Computed properties of Ag6InSn2 (C2/m)

Ag6InSn2 was modelled from Au6InSn2 (C2/m) by replacing Au by Ag.

Method
PBEsol: plane-wave DFT (VASP), gave the structure
rMS-RPBEl: meta-GGA DFT (VASP), relaxed for itself

Computing times, on virtual CPUs of a shared Intel Xeon server
Method | k-points | One run
PBEsol (VASP) | 7×7×4 | 3.2 min on 2 CPUs
rMS-RPBEl (VASP) | 7×7×4 | 3.7 min on 4 CPUs
One run is the wall time to compute the 9-atom cell from scratch, at fixed geometry with those k-points, plus any analysis of its bands, orbitals and charges, which differs between methods.

A machine-learned potential finds that this structure, once disturbed, distorts and gains at least 37 meV per atom. rMS-RPBEl is a regularised meta-GGA “made simple”, meant for molecules on metals. The density of states is a broadened average over interpolated bands, and can be 20% or more from the value at the Fermi level itself.

Structure
{"space_group": "C2/m (No. 12)", "abc_angstrom": [8.896, 4.67, 9.189], "angles": [90, 110.01, 90], "sites": [["In", "2a", 0, 0, 0], ["Sn", "4i", 0.3144, 0, 0.3752], ["Ag", "4i", 0.0781, 0, 0.735], ["Ag", "4i", 0.341, 0, 0.0316], ["Ag", "4i", 0.6173, 0, 0.2931]]}

Properties
Method | Formation energy (eV/atom) | Volume per atom (Å³) | Density of states at E_F (states/eV per atom)
PBEsol | 0.020 | 19.93 | 0.35
rMS-RPBEl | 0.010 | 20.61 | 0.34

It has no band gap in PBEsol. r2SCAN in the program GPAW has no result, as it relaxes the crystal to another structure. The machine-learned potential SevenNet-l3i5 has no result, as it relaxes the parent to another structure.